Zr4S5SeTe2 (Pm)

The starting structure is that of ZrS2 (P-3m1), with 1/8 of the S replaced by Se and 1/4 of the S replaced by Te in one ordered arrangement.

We optimised the atoms and lattice with plane-wave r2SCAN+D3(BJ) in our DFT code, keeping the symmetry. We then ran the hybrid HSE06+D3(BJ) (our DFT code) and r2SCAN+SOC (our DFT code) on the result. For comparison we relaxed it with rVV10 (our DFT code).

Computing times, on virtual CPUs of a shared AMD EPYC server
Method | k-points | One run
r2SCAN+D3(BJ) (our DFT code) | 4×9×4 | 2.5 min on 1 CPU
r2SCAN+D3(BJ) (VASP) | 4×9×4 | not given
rVV10 (our DFT code) | 4×9×4 | 2 min on 1 CPU
r2SCAN+SOC (our DFT code) | 4×9×4 | 2.6 min on 4 CPUs
OFR2 (VASP) | 4×9×4 | not given
mBEEF (VASP) | 4×9×4 | not given
HSE06+D3(BJ) (our DFT code) | 2×5×2 | 97 s on 2 CPUs
One run is the wall time to compute the 12-atom cell from scratch, at fixed geometry with those k-points, plus any analysis of its bands, orbitals and charges, which differs between methods.

The formation energy's elemental references include the S8 molecule. The density of states is a broadened average over interpolated bands, and can be 20% or more from the value at the Fermi level itself. A review of the runs doubts the band gap from r2SCAN+SOC (our DFT code), as a threshold in the analysis may have set a very small gap to zero, or decided whether a gap counts as direct.

The crystal is monoclinic (Pm). Its primitive cell in fractional coordinates:
a, b, c = 9.077, 3.764, 9.056 Å; α, β, γ = 90°, 91.89°, 90°
S 0.7197 0 0.0484
S 0.2728 0 0.943
S 0.4708 0.5 0.2987
S 0.0285 0.5 0.1917
S 0.2176 0 0.5526
Se 0.9522 0.5 0.7927
Zr 0.0016 0 0.0037
Zr 0.7449 0.5 0.2348
Zr 0.4874 0 0.4882
Zr 0.2397 0.5 0.7484
Te 0.5546 0.5 0.7274
Te 0.81 0 0.4703

Band gap (eV): r2SCAN+D3(BJ) gives 0.09, HSE06+D3(BJ) gives 0.37, rVV10 gives 0.00, r2SCAN+SOC gives 0.00
Formation energy (eV/atom): r2SCAN+D3(BJ) gives −1.624, rVV10 gives −1.426
Volume per atom (Å³): r2SCAN+D3(BJ) gives 25.77, rVV10 gives 26.08
Bulk modulus (GPa): rVV10 gives 29
Density of states within 0.4 eV of E_F (states/eV per atom): rVV10 gives 0.21, r2SCAN+SOC gives 0.14
Shear modulus (GPa): rVV10 gives 20
Highest phonon at Γ (cm⁻¹): rVV10 gives 301

At 0 K, rVV10 finds no imaginary vibration at the zone centre.